Crystal record: W3PtSi5 (Imm2)

W3PtSi5 was derived from W3GeSi5 (Imm2; itself made from WSi2 by substitution) by replacing Ge by Pt.

How was it computed?
PBE: plane-wave DFT (VASP), gave the structure
SevenNet-0: machine-learned potential, relaxed for itself

Computing times, on virtual CPUs of a shared server
Method | k-points | One run
PBE (VASP) | 9×9×9 | 4 min on 2 CPUs
TPSS (VASP) | 9×9×9 | 2.5 min on 16 CPUs
SevenNet-0 | n/a | under 1 s on 1 CPU
One run is the wall time to compute the 9-atom cell from scratch, at fixed geometry with those k-points, plus any analysis of its bands, orbitals and charges, which differs between methods.

The density of states is a broadened average over interpolated bands, and can be 20% or more from the value at the Fermi level itself.

Where are the atoms?
The crystal is orthorhombic (Imm2). Its primitive cell in POSCAR format:
W3PtSi5
1.0
3.1583 0 0
-1.5792 -4.1021 4.9335
1.5792 -4.1021 -4.9335
Si Pt W
5 1 3
Direct
0.8303 0.1628 0.5021
0.8431 0.5125 0.8264
0.5 0.1599 0.1599
0.1697 0.5021 0.1628
0.1569 0.8264 0.5125
0.5 0.8276 0.8276
0.8225 0.8339 0.1889
0.5 0.4858 0.4858
0.1775 0.1889 0.8339

What does the calculation predict?
Property | PBE | SevenNet-0
Formation energy (eV/atom) | −0.154 | −0.432
Volume per atom (Å³) | 14.20 | 14.15
Bulk modulus (GPa) | n/a | 198
Density of states at E_F (states/eV per atom) | 0.51 | n/a

It has no band gap in PBE.

What is known of its stability?
At 0 K, SevenNet-0 finds no imaginary vibration in a supercell of 18 atoms.